Relaxed structures: Ba2PtCuAl4

In Ba2PtCuAl4, every Ba atom was replaced by Ca, La or Eu. Each began in the structure of Ba2PtCuAl4, and the atoms and the lattice relaxed within its symmetry.

Ba2PtCuAl4 (Amm2), relaxed in LDA (GPAW):
{"group": "Amm2", "cell": {"a": 7.16, "b": 4.162, "c": 12.196}, "sites": [["Al", "4c", 0.1916, 0, 0.7285], ["Al", "4c", 0.3148, 0, 0.3589], ["Ba", "2a", 0, 0, 0.9987], ["Ba", "2b", 0.5, 0, 0.0856], ["Cu", "2b", 0.5, 0, 0.8177], ["Pt", "2a", 0, 0, 0.2658]]}

Ba2PtCuAl4 (Amm2), relaxed in r2SCAN (our DFT code):
{"group": "Amm2", "cell": {"a": 7.304, "b": 4.229, "c": 12.481}, "sites": [["Al", "4c", 0.1879, 0, 0.733], ["Al", "4c", 0.3161, 0, 0.3546], ["Ba", "2a", 0, 0, 0.0009], ["Ba", "2b", 0.5, 0, 0.0841], ["Cu", "2b", 0.5, 0, 0.815], ["Pt", "2a", 0, 0, 0.2675]]}

Ba2PtCuAl4 (Amm2), relaxed in HSEsol (our DFT code):
{"group": "Amm2", "cell": {"a": 7.281, "b": 4.229, "c": 12.211}, "sites": [["Al", "4c", 0.1873, 0, 0.7333], ["Al", "4c", 0.3146, 0, 0.3547], ["Ba", "2a", 0, 0, 0.0017], ["Ba", "2b", 0.5, 0, 0.0828], ["Cu", "2b", 0.5, 0, 0.8144], ["Pt", "2a", 0, 0, 0.2676]]}

Ba2PtCuAl4 (Amm2), relaxed in HSE06 (our DFT code):
{"group": "Amm2", "cell": {"a": 7.352, "b": 4.259, "c": 12.366}, "sites": [["Al", "4c", 0.1861, 0, 0.7342], ["Al", "4c", 0.3145, 0, 0.3538], ["Ba", "2a", 0, 0, 0.0017], ["Ba", "2b", 0.5, 0, 0.0831], ["Cu", "2b", 0.5, 0, 0.8137], ["Pt", "2a", 0, 0, 0.2681]]}

Ca2PtCuAl4 (Amm2), relaxed in r2SCAN (our DFT code):
{"group": "Amm2", "cell": {"a": 7.13, "b": 4.149, "c": 10.552}, "sites": [["Al", "4c", 0.1955, 0, 0.7065], ["Al", "4c", 0.3104, 0, 0.3807], ["Ca", "2a", 0, 0, 0.9852], ["Ca", "2b", 0.5, 0, 0.0989], ["Cu", "2b", 0.5, 0, 0.8227], ["Pt", "2a", 0, 0, 0.2614]]}

Ca2PtCuAl4 (Amm2), relaxed in HSEsol (our DFT code):
{"group": "Amm2", "cell": {"a": 7.116, "b": 4.17, "c": 10.3}, "sites": [["Al", "4c", 0.1937, 0, 0.7038], ["Al", "4c", 0.3077, 0, 0.3834], ["Ca", "2a", 0, 0, 0.9836], ["Ca", "2b", 0.5, 0, 0.1006], ["Cu", "2b", 0.5, 0, 0.8228], ["Pt", "2a", 0, 0, 0.2613]]}

Ca2PtCuAl4 (Amm2), relaxed in HSE06 (our DFT code):
{"group": "Amm2", "cell": {"a": 7.174, "b": 4.193, "c": 10.433}, "sites": [["Al", "4c", 0.1927, 0, 0.7053], ["Al", "4c", 0.3077, 0, 0.382], ["Ca", "2a", 0, 0, 0.9846], ["Ca", "2b", 0.5, 0, 0.0997], ["Cu", "2b", 0.5, 0, 0.822], ["Pt", "2a", 0, 0, 0.2618]]}

La2PtCuAl4 (Amm2), relaxed in LDA (GPAW):
{"group": "Amm2", "cell": {"a": 6.904, "b": 4.151, "c": 11.109}, "sites": [["Al", "4c", 0.1971, 0, 0.7095], ["Al", "4c", 0.3104, 0, 0.378], ["Cu", "2b", 0.5, 0, 0.8244], ["La", "2a", 0, 0, 0.9863], ["La", "2b", 0.5, 0, 0.097], ["Pt", "2a", 0, 0, 0.2598]]}

La2PtCuAl4 (Amm2), relaxed in r2SCAN (our DFT code):
{"group": "Amm2", "cell": {"a": 7.017, "b": 4.194, "c": 11.404}, "sites": [["Al", "4c", 0.1948, 0, 0.7145], ["Al", "4c", 0.3107, 0, 0.3732], ["Cu", "2b", 0.5, 0, 0.8237], ["La", "2a", 0, 0, 0.9873], ["La", "2b", 0.5, 0, 0.0967], ["Pt", "2a", 0, 0, 0.2594]]}

La2PtCuAl4 (Amm2), relaxed in HSEsol (our DFT code):
{"group": "Amm2", "cell": {"a": 6.942, "b": 4.184, "c": 11.262}, "sites": [["Al", "4c", 0.1951, 0, 0.7115], ["Al", "4c", 0.3093, 0, 0.3758], ["Cu", "2b", 0.5, 0, 0.8254], ["La", "2a", 0, 0, 0.9854], ["La", "2b", 0.5, 0, 0.0981], ["Pt", "2a", 0, 0, 0.2592]]}

La2PtCuAl4 (Amm2), relaxed in HSE06 (our DFT code):
{"group": "Amm2", "cell": {"a": 6.998, "b": 4.208, "c": 11.371}, "sites": [["Al", "4c", 0.1943, 0, 0.7121], ["Al", "4c", 0.3092, 0, 0.3752], ["Cu", "2b", 0.5, 0, 0.825], ["La", "2a", 0, 0, 0.9855], ["La", "2b", 0.5, 0, 0.0982], ["Pt", "2a", 0, 0, 0.2593]]}

Eu2PtCuAl4 (Amm2), spin-polarized, relaxed in r2SCAN (our DFT code):
{"group": "Amm2", "cell": {"a": 7.123, "b": 4.159, "c": 11.086}, "sites": [["Al", "4c", 0.1953, 0, 0.7133], ["Al", "4c", 0.3119, 0, 0.3743], ["Cu", "2b", 0.5, 0, 0.8211], ["Eu", "2a", 0, 0, 0.9895], ["Eu", "2b", 0.5, 0, 0.0946], ["Pt", "2a", 0, 0, 0.2623]]}

Eu2PtCuAl4 (Amm2), spin-polarized, relaxed in HSEsol (our DFT code):
{"group": "Amm2", "cell": {"a": 7.156, "b": 4.173, "c": 11.015}, "sites": [["Al", "4c", 0.1932, 0, 0.7161], ["Al", "4c", 0.3104, 0, 0.3718], ["Cu", "2b", 0.5, 0, 0.8205], ["Eu", "2a", 0, 0, 0.9908], ["Eu", "2b", 0.5, 0, 0.0929], ["Pt", "2a", 0, 0, 0.2624]]}

Eu2PtCuAl4 (Amm2), spin-polarized, relaxed in HSE06 (our DFT code):
{"group": "Amm2", "cell": {"a": 7.229, "b": 4.2, "c": 11.224}, "sites": [["Al", "4c", 0.1916, 0, 0.7189], ["Al", "4c", 0.3107, 0, 0.3691], ["Cu", "2b", 0.5, 0, 0.8191], ["Eu", "2a", 0, 0, 0.9925], ["Eu", "2b", 0.5, 0, 0.0916], ["Pt", "2a", 0, 0, 0.2634]]}

Ca2PtCuAl4 (Amm2), held on the lattice of Ba2PtCuAl4, relaxed in PBEsol (our DFT code):
{"group": "Amm2", "cell": {"a": 7.24, "b": 4.199, "c": 12.231}, "sites": [["Al", "4c", 0.1916, 0, 0.7225], ["Al", "4c", 0.3109, 0, 0.3641], ["Ca", "2a", 0, 0, 0.9877], ["Ca", "2b", 0.5, 0, 0.0986], ["Cu", "2b", 0.5, 0, 0.8213], ["Pt", "2a", 0, 0, 0.2619]]}

Ca2PtCuAl4 (Amm2), held on the lattice of Ba2PtCuAl4, relaxed in r2SCAN (our DFT code):
{"group": "Amm2", "cell": {"a": 7.305, "b": 4.228, "c": 12.479}, "sites": [["Al", "4c", 0.1888, 0, 0.727], ["Al", "4c", 0.3126, 0, 0.3597], ["Ca", "2a", 0, 0, 0.9864], ["Ca", "2b", 0.5, 0, 0.1002], ["Cu", "2b", 0.5, 0, 0.8189], ["Pt", "2a", 0, 0, 0.2638]]}

Ca2PtCuAl4 (Amm2), held on the lattice of Ba2PtCuAl4, relaxed in HSEsol (our DFT code):
{"group": "Amm2", "cell": {"a": 7.28, "b": 4.229, "c": 12.213}, "sites": [["Al", "4c", 0.1873, 0, 0.7276], ["Al", "4c", 0.31, 0, 0.3593], ["Ca", "2a", 0, 0, 0.989], ["Ca", "2b", 0.5, 0, 0.0989], ["Cu", "2b", 0.5, 0, 0.8197], ["Pt", "2a", 0, 0, 0.2611]]}

Ca2PtCuAl4 (Amm2), held on the lattice of Ba2PtCuAl4, relaxed in HSE06 (our DFT code):
{"group": "Amm2", "cell": {"a": 7.35, "b": 4.259, "c": 12.367}, "sites": [["Al", "4c", 0.1861, 0, 0.7289], ["Al", "4c", 0.31, 0, 0.3581], ["Ca", "2a", 0, 0, 0.9887], ["Ca", "2b", 0.5, 0, 0.0994], ["Cu", "2b", 0.5, 0, 0.8188], ["Pt", "2a", 0, 0, 0.2617]]}
